Magnetic moments of KMn3F7 (Imma)

The starting structure is that of NaCu3F7 (C2/c), with Cu replaced by Mn, and Na replaced by K.

VASP relaxed the atoms and the lattice in PBE+U, with PBE PAW potentials (F, K_sv, Mn_pv), a 520 eV cutoff, Gaussian smearing of 0.05 eV, U = 3.9 eV on Mn d and 4×4×4 k-points along the computed cell's own vectors. r2SCAN was run once at that geometry, with no U, from the same starting spins. The spins are collinear and spin–orbit coupling is left out, so no moment has an orbital part. An atom's moment is the part within a sphere round it, so the atoms' moments needn't add up to the cell's. In a test, such moments on V to Ni lay typically 0.2 to 0.4 μB from measured ordered moments. In a test, a search of spin orders like the one below ended with antiparallel spins for three in four known antiferromagnets, and with parallel ones for seven in eight ferromagnets.

Computing times, on virtual CPUs of a shared Intel Xeon server
Method | k-points | Work | Runs | Total CPU time
PBE+U (VASP) | 4×4×4 | 1 cell of 22 atoms, relaxed | 6 | 4.4 h
r2SCAN (VASP) | 4×4×4 | 1 cell of 22 atoms, fixed geometry | 1 | 1.7 h
A total includes any relaxation, mostly from another method's geometry, and further runs for band edges, spin states, other properties or references, whose cells and meshes can differ.

A machine-learned potential finds that the relaxed structure, once disturbed, distorts and gains about 22 meV per atom or more. The PBE+U formation energy is against the pure elements, each relaxed by the same method but with no U on Mn. It includes the fitted corrections of Wang et al. (2021) that the Materials Project uses: −0.462 eV for each F and −1.668 eV for each Mn. In a test on known compounds, such values lay typically 0.05 eV per atom from measured enthalpies, and over 0.18 in one case of ten. It doesn't show whether the crystal is stable against other compounds.

The crystal is orthorhombic (Imma). Its 22-atom cell in fractional coordinates:
a, b, c = 7.779, 7.779, 7.447 Å; α, β, γ = 118.6°, 118.6°, 59.59°
F 0.9012 0.0988 0.25
F 0.0988 0.9012 0.75
F 0.3333 0.3127 0.073
F 0.6873 0.6667 0.427
F 0.6667 0.6873 0.927
F 0.3127 0.3333 0.573
F 0.3362 0.9397 0.1609
F 0.0603 0.6638 0.3391
F 0.0603 0.6638 0.885
F 0.3362 0.9397 0.615
F 0.9397 0.3362 0.115
F 0.6638 0.0603 0.385
F 0.9397 0.3362 0.6609
F 0.6638 0.0603 0.8391
K 0.5 0.5 0
K 0.5 0.5 0.5
Mn 0.5 0 0.5
Mn 0 0.5 0
Mn 0 0 0.5
Mn 0 0 0
Mn 0 0.5 0.5
Mn 0.5 0 0

Spin moments in μB, in the same order of atoms:
PBE+U: 0.00 0.00 0.00 0.00 0.00 0.00 −0.01 0.02 −0.01 0.02 −0.01 0.02 0.02 −0.01 0.00 0.00 4.67 4.67 4.66 −4.66 −4.68 −4.68
r2SCAN: 0.00 0.00 0.00 0.00 0.00 0.00 −0.02 0.04 −0.02 0.04 −0.02 0.04 0.04 −0.02 0.00 0.00 4.62 4.62 4.60 −4.59 −4.62 −4.62

Net spin moment of the 22-atom cell: PBE+U gives 0.00 μB, r2SCAN gives 0.00 μB
Formation energy: PBE+U gives −2.952 eV/atom
Volume: PBE+U gives 14.73 Å³ per atom

In PBE+U the state given has antiparallel spins that cancel, and a gap at the computed k-points. Its spins started with sizes of 5 μB on Mn. The crystal was first relaxed from a start with parallel spins, and two other patterns of signs were then tried at that geometry. The lower lay 11 meV per atom of Mn below the first state, so it was relaxed in its turn and is the one given. The first had parallel spins, with a net moment of 30.00 μB for this cell. An order that wasn't tried may lie lower. The relaxation kept the symmetry of the atoms and their starting spins. Any distortions of under 0.02 Å were then averaged out. The crystal started in the space group C2/c and ended in Imma. That change may belong to this one state at 0 K, and need not be seen in a sample.